Relaxed structures: HfZrAl4

In HfZrAl4, one Zr atom in 4 was replaced by Sc, Nb or W. All runs used one cell of 24 atoms, in which the atoms and the lattice relaxed.

HfZrAl4 (F-43m), relaxed in HSE06 (our DFT code):
{"group": "F-43m", "cell": {"a": 7.472}, "sites": [["Al", "16e", 0.125, 0.125, 0.375], ["Hf", "4a", 0, 0, 0], ["Zr", "4d", 0.25, 0.25, 0.75]]}

Sc substituting for Zr in HfZrAl4 (F-43m), 1 in 4, relaxed in r2SCAN (our DFT code):
{"group": "P-43m", "cell": {"a": 7.471}, "sites": [["Al", "4e", 0.1246, 0.1246, 0.1246], ["Al", "12i", 0.1248, 0.375, 0.375], ["Hf", "4e", 0.2487, 0.2487, 0.7513], ["Sc", "1b", 0.5, 0.5, 0.5], ["Zr", "3d", 0, 0, 0.5]]}

Sc substituting for Zr in HfZrAl4 (F-43m), 1 in 4, relaxed in PBEsol (Quantum ESPRESSO):
{"group": "P-43m", "cell": {"a": 7.438}, "sites": [["Al", "4e", 0.1246, 0.1246, 0.1246], ["Al", "12i", 0.1248, 0.375, 0.375], ["Hf", "4e", 0.2487, 0.2487, 0.7513], ["Sc", "1b", 0.5, 0.5, 0.5], ["Zr", "3d", 0, 0, 0.5]]}

Sc substituting for Zr in HfZrAl4 (F-43m), 1 in 4, relaxed in HSE06 (our DFT code):
{"group": "P-43m", "cell": {"a": 7.478}, "sites": [["Al", "4e", 0.1246, 0.1246, 0.1246], ["Al", "12i", 0.1248, 0.375, 0.375], ["Hf", "4e", 0.2485, 0.2485, 0.7515], ["Sc", "1b", 0.5, 0.5, 0.5], ["Zr", "3d", 0, 0, 0.5]]}

Nb substituting for Zr in HfZrAl4 (F-43m), 1 in 4, relaxed in r2SCAN (our DFT code):
{"group": "P-43m", "cell": {"a": 7.433}, "sites": [["Al", "4e", 0.125, 0.125, 0.125], ["Al", "12i", 0.1255, 0.3756, 0.3756], ["Hf", "4e", 0.2533, 0.2533, 0.7467], ["Nb", "1b", 0.5, 0.5, 0.5], ["Zr", "3d", 0, 0, 0.5]]}

Nb substituting for Zr in HfZrAl4 (F-43m), 1 in 4, relaxed in PBEsol (Quantum ESPRESSO):
{"group": "P-43m", "cell": {"a": 7.4}, "sites": [["Al", "4e", 0.125, 0.125, 0.125], ["Al", "12i", 0.1255, 0.3756, 0.3756], ["Hf", "4e", 0.2531, 0.2531, 0.7469], ["Nb", "1b", 0.5, 0.5, 0.5], ["Zr", "3d", 0, 0, 0.5]]}

Nb substituting for Zr in HfZrAl4 (F-43m), 1 in 4, relaxed in HSE06 (our DFT code):
{"group": "P-43m", "cell": {"a": 7.436}, "sites": [["Al", "4e", 0.1251, 0.1251, 0.1251], ["Al", "12i", 0.1254, 0.3755, 0.3755], ["Hf", "4e", 0.2536, 0.2536, 0.7464], ["Nb", "1b", 0.5, 0.5, 0.5], ["Zr", "3d", 0, 0, 0.5]]}

W substituting for Zr in HfZrAl4 (F-43m), 1 in 4, relaxed in r2SCAN (our DFT code):
{"group": "P-43m", "cell": {"a": 7.406}, "sites": [["Al", "4e", 0.1249, 0.1249, 0.1249], ["Al", "12i", 0.1255, 0.3756, 0.3756], ["Hf", "4e", 0.2567, 0.2567, 0.7433], ["W", "1b", 0.5, 0.5, 0.5], ["Zr", "3d", 0, 0, 0.5]]}

W substituting for Zr in HfZrAl4 (F-43m), 1 in 4, relaxed in PBEsol (Quantum ESPRESSO):
{"group": "P-43m", "cell": {"a": 7.375}, "sites": [["Al", "4e", 0.1249, 0.1249, 0.1249], ["Al", "12i", 0.1254, 0.3755, 0.3755], ["Hf", "4e", 0.2565, 0.2565, 0.7435], ["W", "1b", 0.5, 0.5, 0.5], ["Zr", "3d", 0, 0, 0.5]]}

W substituting for Zr in HfZrAl4 (F-43m), 1 in 4, relaxed in HSE06 (our DFT code):
{"group": "P-43m", "cell": {"a": 7.41}, "sites": [["Al", "4e", 0.1249, 0.1249, 0.1249], ["Al", "12i", 0.1252, 0.3755, 0.3755], ["Hf", "4e", 0.2572, 0.2572, 0.7428], ["W", "1b", 0.5, 0.5, 0.5], ["Zr", "3d", 0, 0, 0.5]]}
